Relaxed structures: Be6NiZn

Films of Be6NiZn with (11-20) faces were cut to different thicknesses. Each has the bulk's composition, and bare surfaces. Indices refer to the conventional cell of the ordered crystal (R-3m). On the cubic axes of the simpler crystal in which Ni and Zn aren't told apart, (11-20) is of the type {110}. The in-plane lattice was held at the bulk's, and all atoms relaxed.

Be6NiZn (R-3m), relaxed in PBEsol:
{"group": "R-3m", "cell": {"a": 3.666, "c": 18.115}, "sites": [["Be", "6c", 0, 0, 0.1274], ["Be", "6c", 0, 0, 0.2463], ["Be", "6c", 0, 0, 0.3792], ["Ni", "3b", 0, 0, 0.5], ["Zn", "3a", 0, 0, 0]]}

Be6NiZn (R-3m), relaxed in r2SCAN+rVV10:
{"group": "R-3m", "cell": {"a": 3.673, "c": 18.141}, "sites": [["Be", "6c", 0, 0, 0.1275], ["Be", "6c", 0, 0, 0.2464], ["Be", "6c", 0, 0, 0.3792], ["Ni", "3b", 0, 0, 0.5], ["Zn", "3a", 0, 0, 0]]}

The (11-20) surface of Be6NiZn (R-3m), 3.7 Å film, relaxed in r2SCAN:
16
Lattice="6.417 -0.0007 0 -2.1067 6.0109 0 0 0 14.8329" pbc="T T F"
Zn -1.053 3.005 6.188
Be 5.396 0.661 6.544
Be 1.066 1.547 6.521
Be 3.244 4.463 6.521
Be -1.086 5.349 6.544
Be 3.235 2.18 6.57
Be 1.075 3.831 6.57
Ni 3.208 0 6.656
Ni 2.155 3.005 8.177
Be 2.128 0.825 8.263
Be 4.297 1.457 8.312
Be -0.032 2.344 8.289
Be 4.342 3.666 8.289
Be 0.013 4.553 8.312
Be 2.182 5.185 8.263
Zn 0 0 8.645

The (11-20) surface of Be6NiZn (R-3m), 3.7 Å film, relaxed in PBEsol:
16
Lattice="6.3986 -0.0001 0 -2.1001 5.992 0 0 0 14.8329" pbc="T T F"
Zn -1.05 2.996 6.204
Be 5.381 0.66 6.531
Be 1.064 1.543 6.538
Be 3.226 2.17 6.545
Be 1.072 3.821 6.545
Be 3.235 4.449 6.538
Be -1.082 5.332 6.531
Ni 3.199 0 6.68
Ni 2.149 2.996 8.153
Be 2.122 0.825 8.288
Be 4.285 1.453 8.295
Be -0.032 2.336 8.302
Be 4.331 3.656 8.302
Be 0.014 4.539 8.295
Be 2.176 5.166 8.288
Zn 0 0 8.629

The (11-20) surface of Be6NiZn (R-3m), 3.7 Å film, relaxed in r2SCAN+rVV10:
16
Lattice="6.408 -0.0009 0 -2.104 6.003 0 0 0 14.8329" pbc="T T F"
Zn -1.052 3.002 6.204
Be 5.386 0.661 6.528
Be 1.063 1.545 6.531
Be 3.241 4.457 6.531
Be -1.082 5.341 6.528
Be 3.23 2.173 6.553
Be 1.074 3.829 6.553
Ni 3.204 0 6.671
Ni 2.152 3.001 8.162
Be 2.126 0.828 8.28
Be 4.293 1.456 8.302
Be -0.03 2.34 8.305
Be 4.334 3.662 8.305
Be 0.011 4.546 8.302
Be 2.178 5.174 8.28
Zn 0 0 8.629

The (11-20) surface of Be6NiZn (R-3m), 5.5 Å film, relaxed in r2SCAN:
24
Lattice="6.417 -0.0007 0 -2.1067 6.0109 0 0 0 16.6658" pbc="T T F"
Zn -1.053 3.005 6.13
Be 5.309 0.718 6.427
Be -0.999 5.292 6.427
Ni 3.208 0 6.593
Be 1.101 1.515 6.591
Be 3.238 2.199 6.578
Be 1.072 3.812 6.578
Be 3.209 4.495 6.591
Zn 0 0 8.333
Be 2.217 0.79 8.333
Be 4.289 1.409 8.333
Be -0.047 2.375 8.333
Ni 2.155 3.005 8.333
Be 4.357 3.636 8.333
Be 0.021 4.601 8.333
Be 2.094 5.22 8.333
Ni 3.208 0 10.073
Be 1.101 1.515 10.075
Be 3.238 2.199 10.087
Be 1.072 3.812 10.087
Be 3.209 4.495 10.075
Be 5.309 0.718 10.239
Be -0.999 5.292 10.239
Zn -1.053 3.005 10.536

The (11-20) surface of Be6NiZn (R-3m), 5.5 Å film, relaxed in PBEsol:
24
Lattice="6.3986 -0.0001 0 -2.1001 5.992 0 0 0 16.6658" pbc="T T F"
Zn -1.05 2.996 6.133
Be 5.297 0.713 6.432
Be -0.999 5.279 6.432
Ni 3.199 0 6.606
Be 1.095 1.514 6.59
Be 3.226 2.194 6.58
Be 1.073 3.798 6.58
Be 3.203 4.478 6.59
Zn 0 0 8.333
Be 2.201 0.793 8.333
Be 4.274 1.402 8.333
Be -0.048 2.369 8.333
Ni 2.149 2.996 8.333
Be 4.347 3.623 8.333
Be 0.025 4.59 8.333
Be 2.097 5.199 8.333
Ni 3.199 0 10.06
Be 1.095 1.514 10.076
Be 3.226 2.194 10.086
Be 1.073 3.798 10.086
Be 3.203 4.478 10.076
Be 5.297 0.713 10.234
Be -0.999 5.279 10.234
Zn -1.05 2.996 10.532

The (11-20) surface of Be6NiZn (R-3m), 5.5 Å film, relaxed in r2SCAN+rVV10:
24
Lattice="6.408 -0.0009 0 -2.104 6.003 0 0 0 16.6658" pbc="T T F"
Zn -1.052 3.002 6.137
Be 5.303 0.716 6.424
Be -0.999 5.287 6.424
Ni 3.204 0 6.596
Be 1.098 1.514 6.586
Be 3.231 2.196 6.575
Be 1.073 3.806 6.575
Be 3.206 4.488 6.586
Zn 0 0 8.333
Be 2.209 0.79 8.333
Be 4.281 1.407 8.333
Be -0.046 2.37 8.333
Ni 2.152 3.001 8.333
Be 4.35 3.632 8.333
Be 0.023 4.595 8.333
Be 2.095 5.212 8.333
Ni 3.204 0 10.07
Be 1.098 1.514 10.079
Be 3.231 2.196 10.091
Be 1.073 3.806 10.091
Be 3.206 4.488 10.079
Be 5.303 0.716 10.241
Be -0.999 5.287 10.241
Zn -1.052 3.002 10.529

The (11-20) surface of Be6NiZn (R-3m), 7.3 Å film, relaxed in r2SCAN:
32
Lattice="6.417 -0.0007 0 -2.1067 6.0109 0 0 0 18.4987" pbc="T T F"
Zn -1.053 3.005 5.964
Be 5.299 0.76 6.492
Be -0.988 5.25 6.492
Ni 3.208 0 6.592
Be 1.15 1.489 6.551
Be 3.285 2.19 6.589
Be 1.025 3.82 6.589
Be 3.161 4.521 6.551
Be -0.021 2.356 8.17
Be 4.331 3.654 8.17
Zn 0 0 8.345
Be 2.223 0.78 8.334
Ni 2.155 3.005 8.293
Be 2.087 5.231 8.334
Be 4.273 1.426 8.433
Be 0.037 4.584 8.433
Be 1.09 1.579 10.066
Be 3.22 4.432 10.066
Ni 3.208 0 10.205
Be 3.14 2.225 10.164
Zn -1.053 3.005 10.154
Be 1.17 3.785 10.164
Be 5.385 0.649 10.329
Be -1.074 5.361 10.329
Be 2.079 0.814 11.91
Be 4.214 1.515 11.947
Ni 2.155 3.005 11.906
Be 0.096 4.495 11.947
Be 2.232 5.196 11.91
Be 0.065 2.245 12.007
Be 4.245 3.765 12.007
Zn 0 0 12.535

The (11-20) surface of Be6NiZn (R-3m), 7.3 Å film, relaxed in PBEsol:
32
Lattice="6.3986 -0.0001 0 -2.1001 5.992 0 0 0 18.4987" pbc="T T F"
Zn -1.05 2.996 5.97
Be 5.289 0.755 6.5
Be -0.991 5.237 6.5
Ni 3.199 0 6.607
Be 1.147 1.486 6.557
Be 3.273 2.188 6.594
Be 1.026 3.804 6.594
Be 3.152 4.506 6.557
Be -0.021 2.35 8.171
Be 4.32 3.642 8.171
Be 2.213 0.78 8.341
Ni 2.149 2.996 8.3
Be 2.086 5.212 8.341
Zn 0 0 8.351
Be 4.261 1.419 8.43
Be 0.038 4.572 8.43
Be 1.088 1.576 10.069
Zn -1.05 2.996 10.147
Be 3.211 4.415 10.069
Ni 3.199 0 10.199
Be 3.136 2.216 10.158
Be 1.163 3.776 10.158
Be 5.37 0.646 10.327
Be -1.071 5.346 10.327
Be 2.076 0.808 11.905
Be 4.202 1.51 11.942
Ni 2.149 2.996 11.892
Be 0.097 4.482 11.942
Be 2.223 5.184 11.905
Be 0.059 2.241 11.998
Be 4.239 3.751 11.998
Zn 0 0 12.529

The (11-20) surface of Be6NiZn (R-3m), 7.3 Å film, relaxed in r2SCAN+rVV10:
32
Lattice="6.408 -0.0009 0 -2.104 6.003 0 0 0 18.4987" pbc="T T F"
Zn -1.052 3.002 5.974
Be 5.294 0.756 6.488
Be 1.146 1.488 6.549
Be 3.158 4.514 6.549
Be -0.99 5.247 6.488
Ni 3.204 0 6.598
Be 3.276 2.189 6.586
Be 1.028 3.813 6.586
Be -0.019 2.351 8.175
Be 4.323 3.651 8.175
Zn 0 0 8.345
Be 2.216 0.78 8.337
Ni 2.152 3.001 8.296
Be 2.088 5.222 8.337
Be 4.266 1.424 8.428
Be 0.038 4.578 8.428
Be 1.09 1.577 10.071
Be 3.214 4.425 10.071
Ni 3.204 0 10.203
Be 3.14 2.221 10.162
Zn -1.052 3.002 10.153
Be 1.164 3.781 10.162
Be 5.375 0.649 10.324
Be -1.071 5.353 10.324
Be 2.08 0.811 11.913
Be 4.21 1.512 11.949
Ni 2.152 3.001 11.901
Be 0.094 4.49 11.949
Be 2.224 5.191 11.913
Be 0.062 2.245 12.011
Be 4.242 3.757 12.011
Zn 0 0 12.524

The (11-20) surface of Be6NiZn (R-3m), 9.2 Å film, relaxed in r2SCAN:
40
Lattice="6.417 -0.0007 0 -2.1067 6.0109 0 0 0 20.3316" pbc="T T F"
Zn -1.053 3.005 6.038
Be 5.283 0.744 6.419
Be -0.973 5.266 6.419
Ni 3.208 0 6.626
Be 1.119 1.497 6.562
Be 3.258 2.194 6.56
Be 1.053 3.817 6.56
Be 3.191 4.513 6.562
Be 0 2.34 8.239
Be 4.31 3.671 8.239
Zn 0 0 8.264
Ni 2.155 3.005 8.288
Be 2.175 0.793 8.364
Be 4.233 1.428 8.377
Be 0.078 4.582 8.377
Be 2.135 5.218 8.364
Ni 3.208 0 10.166
Be 5.313 0.674 10.166
Be 1.086 1.567 10.166
Be 3.136 2.23 10.166
Zn -1.053 3.005 10.166
Be 1.174 3.78 10.166
Be 3.225 4.444 10.166
Be -1.002 5.337 10.166
Be 2.175 0.793 11.968
Be 4.233 1.428 11.954
Ni 2.155 3.005 12.044
Be 0.078 4.582 11.954
Be 2.135 5.218 11.968
Zn 0 0 12.067
Be 0 2.34 12.093
Be 4.31 3.671 12.093
Ni 3.208 0 13.705
Be 1.119 1.497 13.769
Be 3.258 2.194 13.772
Be 1.053 3.817 13.772
Be 3.191 4.513 13.769
Be 5.283 0.744 13.912
Be -0.973 5.266 13.912
Zn -1.053 3.005 14.294

The (11-20) surface of Be6NiZn (R-3m), 9.2 Å film, relaxed in PBEsol:
40
Lattice="6.3986 -0.0001 0 -2.1001 5.992 0 0 0 20.3316" pbc="T T F"
Zn -1.05 2.996 6.043
Be 5.269 0.742 6.432
Be -0.971 5.25 6.432
Ni 3.199 0 6.643
Be 1.116 1.494 6.574
Be 3.247 2.19 6.569
Be 1.051 3.802 6.569
Be 3.183 4.497 6.574
Be -0.002 2.335 8.244
Be 4.301 3.657 8.244
Zn 0 0 8.268
Ni 2.149 2.996 8.296
Be 2.165 0.792 8.374
Be 4.219 1.421 8.382
Be 0.08 4.571 8.382
Be 2.134 5.2 8.374
Ni 3.199 0 10.166
Be 5.3 0.669 10.166
Be 1.08 1.567 10.166
Be 3.126 2.223 10.166
Zn -1.05 2.996 10.166
Be 1.172 3.769 10.166
Be 3.218 4.425 10.166
Be -1.001 5.323 10.166
Be 4.219 1.421 11.95
Be 0.08 4.571 11.95
Be 2.165 0.792 11.958
Ni 2.149 2.996 12.036
Be 2.134 5.2 11.958
Zn 0 0 12.064
Be -0.002 2.335 12.087
Be 4.301 3.657 12.087
Ni 3.199 0 13.688
Be 1.116 1.494 13.757
Be 3.247 2.19 13.763
Be 1.051 3.802 13.763
Be 3.183 4.497 13.757
Be 5.269 0.742 13.9
Be -0.971 5.25 13.9
Zn -1.05 2.996 14.288

The (11-20) surface of Be6NiZn (R-3m), 9.2 Å film, relaxed in r2SCAN+rVV10:
40
Lattice="6.408 -0.0009 0 -2.104 6.003 0 0 0 20.3316" pbc="T T F"
Zn -1.052 3.002 6.05
Be 5.277 0.74 6.417
Be -0.973 5.262 6.417
Ni 3.204 0 6.631
Be 1.116 1.496 6.562
Be 3.249 2.192 6.558
Be 1.055 3.81 6.558
Be 3.188 4.506 6.562
Be 0.001 2.335 8.243
Be 4.303 3.667 8.243
Zn 0 0 8.266
Ni 2.152 3.001 8.291
Be 2.171 0.792 8.366
Be 4.227 1.426 8.376
Be 0.077 4.576 8.376
Be 2.133 5.21 8.366
Ni 3.204 0 10.166
Be 5.305 0.674 10.166
Be 1.085 1.564 10.166
Be 3.134 2.227 10.166
Zn -1.052 3.002 10.166
Be 1.17 3.775 10.166
Be 3.219 4.438 10.166
Be -1.001 5.328 10.166
Be 2.171 0.792 11.966
Be 4.227 1.426 11.956
Ni 2.152 3.001 12.04
Be 0.077 4.576 11.956
Be 2.133 5.21 11.966
Zn 0 0 12.065
Be 0.001 2.335 12.089
Be 4.303 3.667 12.089
Ni 3.204 0 13.701
Be 1.116 1.496 13.77
Be 3.249 2.192 13.774
Be 1.055 3.81 13.774
Be 3.188 4.506 13.77
Be 5.277 0.74 13.914
Be -0.973 5.262 13.914
Zn -1.052 3.002 14.281
